Relaxed structures: MgAl2O4

In MgAl2O4, a fraction x of the Al atoms was replaced by Ga. Every composition used one cell of 14 atoms with 4 of these sites, and the atoms and the lattice relaxed.

MgAl2O4 (Fd-3m), relaxed in r2SCAN (VASP):
{"group": "Fd-3m", "origin": 2, "cell": {"a": 8.078}, "sites": [["Al", "16d", 0, 0, 0.5], ["Mg", "8a", 0.125, 0.125, 0.125], ["O", "32e", 0.0135, 0.0135, 0.7365]]}

MgAl2O4 (Fd-3m), relaxed in SG4 (VASP):
{"group": "Fd-3m", "origin": 2, "cell": {"a": 8.095}, "sites": [["Al", "16d", 0, 0, 0.5], ["Mg", "8a", 0.125, 0.125, 0.125], ["O", "32e", 0.0134, 0.0134, 0.7366]]}

MgAl2O4 (Fd-3m), relaxed in LDA (SIESTA):
{"group": "Fd-3m", "origin": 2, "cell": {"a": 8.054}, "sites": [["Al", "16d", 0, 0, 0.5], ["Mg", "8a", 0.125, 0.125, 0.125], ["O", "32e", 0.0138, 0.0138, 0.7362]]}

Mg2Al3GaO8 (R-3m), relaxed in r2SCAN (VASP):
{"group": "R-3m", "cell": {"a": 5.739, "c": 14.226}, "sites": [["Al", "9e", 0, 0.5, 0], ["Ga", "3b", 0, 0, 0.5], ["Mg", "6c", 0, 0, 0.1252], ["O", "6c", 0, 0, 0.2632], ["O", "18h", 0.0309, 0.5155, 0.2577]]}

Mg2Al3GaO8 (R-3m), relaxed in SG4 (VASP):
{"group": "R-3m", "cell": {"a": 5.75, "c": 14.251}, "sites": [["Al", "9e", 0, 0.5, 0], ["Ga", "3b", 0, 0, 0.5], ["Mg", "6c", 0, 0, 0.1253], ["O", "6c", 0, 0, 0.2631], ["O", "18h", 0.0307, 0.5153, 0.2576]]}

Mg2Al3GaO8 (R-3m), relaxed in LDA (SIESTA):
{"group": "R-3m", "cell": {"a": 5.722, "c": 14.197}, "sites": [["Al", "9e", 0, 0.5, 0], ["Ga", "3b", 0, 0, 0.5], ["Mg", "6c", 0, 0, 0.1254], ["O", "6c", 0, 0, 0.2635], ["O", "18h", 0.0314, 0.5157, 0.258]]}

MgAlGaO4 (Imma), relaxed in r2SCAN (VASP):
{"group": "Imma", "cell": {"a": 5.766, "b": 5.844, "c": 8.234}, "sites": [["Al", "4d", 0.25, 0.25, 0.75], ["Ga", "4a", 0, 0, 0], ["Mg", "4e", 0, 0.25, 0.3745], ["O", "8h", 0, 0.0298, 0.7578], ["O", "8i", 0.2312, 0.25, 0.9824]]}

MgAlGaO4 (Imma), relaxed in SG4 (VASP):
{"group": "Imma", "cell": {"a": 5.774, "b": 5.853, "c": 8.249}, "sites": [["Al", "4d", 0.25, 0.25, 0.75], ["Ga", "4a", 0, 0, 0], ["Mg", "4e", 0, 0.25, 0.3743], ["O", "8h", 0, 0.0296, 0.7577], ["O", "8i", 0.2313, 0.25, 0.9825]]}

MgAlGaO4 (Imma), relaxed in LDA (SIESTA):
{"group": "Imma", "cell": {"a": 5.746, "b": 5.833, "c": 8.219}, "sites": [["Al", "4d", 0.25, 0.25, 0.75], ["Ga", "4a", 0, 0, 0], ["Mg", "4e", 0, 0.25, 0.3742], ["O", "8h", 0, 0.0308, 0.7578], ["O", "8i", 0.2309, 0.25, 0.9819]]}

Mg2AlGa3O8 (R-3m), relaxed in r2SCAN (VASP):
{"group": "R-3m", "cell": {"a": 5.875, "c": 14.269}, "sites": [["Al", "3a", 0, 0, 0], ["Ga", "9d", 0, 0.5, 0.5], ["Mg", "6c", 0, 0, 0.3752], ["O", "6c", 0, 0, 0.2387], ["O", "18h", 0.0349, 0.5174, 0.7506]]}

Mg2AlGa3O8 (R-3m), relaxed in SG4 (VASP):
{"group": "R-3m", "cell": {"a": 5.883, "c": 14.286}, "sites": [["Al", "3a", 0, 0, 0], ["Ga", "9d", 0, 0.5, 0.5], ["Mg", "6c", 0, 0, 0.3753], ["O", "6c", 0, 0, 0.2387], ["O", "18h", 0.0347, 0.5173, 0.7505]]}

Mg2AlGa3O8 (R-3m), relaxed in LDA (SIESTA):
{"group": "R-3m", "cell": {"a": 5.864, "c": 14.228}, "sites": [["Al", "3a", 0, 0, 0], ["Ga", "9d", 0, 0.5, 0.5], ["Mg", "6c", 0, 0, 0.3754], ["O", "6c", 0, 0, 0.2383], ["O", "18h", 0.0359, 0.518, 0.7505]]}

MgGa2O4 (Fd-3m), relaxed in r2SCAN (VASP):
{"group": "Fd-3m", "origin": 2, "cell": {"a": 8.351}, "sites": [["Ga", "16d", 0, 0, 0.5], ["Mg", "8a", 0.125, 0.125, 0.125], ["O", "32e", 0.011, 0.011, 0.739]]}

MgGa2O4 (Fd-3m), relaxed in SG4 (VASP):
{"group": "Fd-3m", "origin": 2, "cell": {"a": 8.36}, "sites": [["Ga", "16d", 0, 0, 0.5], ["Mg", "8a", 0.125, 0.125, 0.125], ["O", "32e", 0.011, 0.011, 0.739]]}

MgGa2O4 (Fd-3m), relaxed in LDA (SIESTA):
{"group": "Fd-3m", "origin": 2, "cell": {"a": 8.332}, "sites": [["Ga", "16d", 0, 0, 0.5], ["Mg", "8a", 0.125, 0.125, 0.125], ["O", "32e", 0.0114, 0.0114, 0.7386]]}
